Relaxed structures: Ni3Cu4

Films of Ni3Cu4 with (001) faces were cut to different thicknesses. Each has the bulk's composition, and bare surfaces. The in-plane lattice was held at the bulk's, and all atoms relaxed.

The (001) surface of Ni3Cu4 (C2/m), 5.2 Å film, spin-polarized, relaxed in r2SCAN:
7
Lattice="6.2775 -0.0037 0 -0.4735 2.3954 0 0 0 17.8322" pbc="T T F"
Cu 2.495 1.738 6.636
Cu 4.758 0.94 7.439
Ni 0.747 1.392 8.298
Ni 2.983 1.834 8.916
Ni 5.219 2.276 9.535
Cu 1.681 0.332 10.394
Cu 3.471 1.93 11.196

The (001) surface of Ni3Cu4 (C2/m), 5.2 Å film, spin-polarized, relaxed in PBEsol:
7
Lattice="6.2605 0 0 -0.4708 2.3818 0 0 0 17.8322" pbc="T T F"
Cu 2.491 1.73 6.641
Cu 4.746 0.938 7.468
Ni 0.739 1.383 8.279
Ni 2.976 1.826 8.916
Ni 5.213 2.268 9.553
Cu 1.676 0.331 10.364
Cu 3.461 1.922 11.191

The (001) surface of Ni3Cu4 (C2/m), 10.4 Å film, spin-polarized, relaxed in r2SCAN:
14
Lattice="6.2775 -0.0037 0 -0.4735 2.3954 0 0 0 23.0385" pbc="T T F"
Cu 2.515 1.742 6.643
Cu 4.758 0.941 7.457
Ni 0.751 1.393 8.246
Ni 2.996 1.837 8.936
Ni 5.218 2.276 9.534
Cu 1.683 0.333 10.334
Cu 3.491 1.935 11.343
Cu 5.931 1.172 11.696
Cu 1.935 0.382 12.705
Ni 4.204 0.831 13.505
Ni 0.148 1.274 14.102
Ni 2.393 1.718 14.793
Cu 4.664 2.166 15.582
Cu 0.629 1.369 16.395

The (001) surface of Ni3Cu4 (C2/m), 10.4 Å film, spin-polarized, relaxed in PBEsol:
14
Lattice="6.2605 0 0 -0.4708 2.3818 0 0 0 23.0385" pbc="T T F"
Cu 2.512 1.734 6.661
Cu 4.745 0.938 7.482
Ni 0.751 1.386 8.251
Ni 2.987 1.828 8.955
Ni 5.203 2.266 9.549
Cu 1.675 0.331 10.334
Cu 3.482 1.926 11.345
Cu 5.917 1.169 11.693
Cu 1.934 0.382 12.704
Ni 4.196 0.829 13.489
Ni 0.151 1.267 14.084
Ni 2.387 1.709 14.788
Cu 4.653 2.157 15.557
Cu 0.626 1.361 16.378

The (001) surface of Ni3Cu4 (C2/m), 15.6 Å film, spin-polarized, relaxed in r2SCAN:
21
Lattice="6.2775 -0.0037 0 -0.4735 2.3954 0 0 0 28.2448" pbc="T T F"
Cu 2.509 1.74 6.628
Cu 4.752 0.939 7.444
Ni 0.747 1.392 8.235
Ni 2.99 1.835 8.92
Ni 5.214 2.275 9.521
Cu 1.68 0.332 10.327
Cu 3.488 1.934 11.323
Cu 5.937 1.173 11.687
Cu 1.933 0.382 12.705
Ni 4.215 0.833 13.462
Ni 0.162 1.276 14.122
Ni 2.386 1.716 14.783
Cu 4.668 2.167 15.54
Cu 0.664 1.376 16.557
Cu 3.112 0.615 16.922
Cu 4.921 2.217 17.918
Ni 1.387 0.274 18.724
Ni 3.611 0.714 19.325
Ni 5.854 1.157 20.01
Cu 1.849 1.61 20.801
Cu 4.092 0.809 21.617

The (001) surface of Ni3Cu4 (C2/m), 15.6 Å film, spin-polarized, relaxed in PBEsol:
21
Lattice="6.2605 0 0 -0.4708 2.3818 0 0 0 28.2448" pbc="T T F"
Cu 2.514 1.734 6.66
Cu 4.748 0.939 7.482
Ni 0.752 1.386 8.25
Ni 2.99 1.828 8.953
Ni 5.206 2.266 9.55
Cu 1.677 0.332 10.335
Cu 3.483 1.926 11.337
Cu 5.927 1.171 11.698
Cu 1.932 0.382 12.711
Ni 4.21 0.832 13.462
Ni 0.162 1.269 14.122
Ni 2.374 1.707 14.783
Cu 4.652 2.157 15.534
Cu 0.658 1.367 16.547
Cu 3.102 0.613 16.907
Cu 4.907 2.207 17.91
Ni 1.378 0.272 18.694
Ni 3.594 0.71 19.292
Ni 5.832 1.153 19.995
Cu 1.836 1.6 20.762
Cu 4.071 0.805 21.584
